Relaxed structures: InTe

The amount of Pb in a sheet of InTe was varied, by putting it in place of one In atom in cells of 36, 16 and 8 atoms. In each cell the atoms and the in-plane lattice relaxed.

Pb substituting for In in a sheet of InTe, 5.56% Pb, spin-polarized, relaxed in PBEsol (GPAW):
36
Lattice="12.8629 0 0 -6.4315 11.1396 0 0 0 18.5866" pbc="T T F"
Te 0 2.625 6.423
Te -4.158 9.827 6.423
Te 4.158 9.827 6.423
Te 4.281 2.472 6.544
Te 8.581 2.472 6.544
Te -2.146 6.188 6.539
Te 2.146 6.188 6.539
Te 6.431 6.196 6.544
Te 0 9.904 6.539
Pb 0 0 7.816
In -2.135 3.718 7.917
In 2.134 3.718 7.917
In 6.431 3.713 7.912
In -4.279 7.432 7.917
In 0 7.426 7.914
In 4.279 7.432 7.917
In -2.145 11.129 7.917
In 2.144 11.129 7.917
In -2.133 3.71 10.68
In 2.133 3.71 10.68
In 6.431 3.713 10.672
In -4.285 7.438 10.68
In 0 7.426 10.675
In 4.285 7.438 10.68
In -2.152 11.132 10.68
In 2.152 11.132 10.68
In 0 0 10.839
Te 4.285 2.474 12.049
Te 8.578 2.474 12.049
Te 6.431 6.191 12.049
Te 0 2.544 12.131
Te -2.145 6.188 12.053
Te 2.145 6.188 12.053
Te -4.229 9.868 12.131
Te 0 9.904 12.053
Te 4.229 9.868 12.131

Pb substituting for In in a sheet of InTe, 12.5% Pb, relaxed in PBEsol (GPAW):
16
Lattice="8.5948 0 0 -4.2974 7.4433 0 0 0 18.5866" pbc="T T F"
Te 0 2.626 6.426
Te -2.023 6.13 6.426
Te 2.023 6.13 6.426
Te 4.297 2.481 6.585
Pb 0 0 7.811
In -2.127 3.734 7.921
In 2.127 3.734 7.921
In 0 7.418 7.921
In -2.125 3.735 10.687
In 2.125 3.735 10.687
In 0 7.416 10.687
In 0 0 10.827
Te 4.297 2.481 12.011
Te 0 2.545 12.129
Te -2.093 6.171 12.129
Te 2.093 6.171 12.129

Pb substituting for In in a sheet of InTe, 25% Pb, relaxed in PBEsol (GPAW):
8
Lattice="6.5274 3.7686 0 -2.1494 3.7228 0 0 0 18.5866" pbc="T T F"
Te 0.127 2.555 6.325
Te 4.178 2.412 6.481
Pb 6.505 3.756 7.801
In 2.13 3.712 7.938
In 2.175 3.738 10.707
In 0.077 0.044 10.835
Te 4.345 2.509 12.051
Te 0.099 2.539 12.223

Pb substituting for In in a sheet of InTe, 25% Pb, relaxed in r2SCAN+D3(BJ) (GPAW):
8
Lattice="6.5699 3.7932 0 -2.1631 3.7466 0 0 0 18.5866" pbc="T T F"
Te 0.101 2.556 6.317
Te 4.213 2.433 6.475
Pb 6.544 3.778 7.815
In 2.13 3.728 7.907
In 2.193 3.764 10.697
In 0.091 0.053 10.869
Te 4.377 2.527 12.039
Te 0.115 2.564 12.242
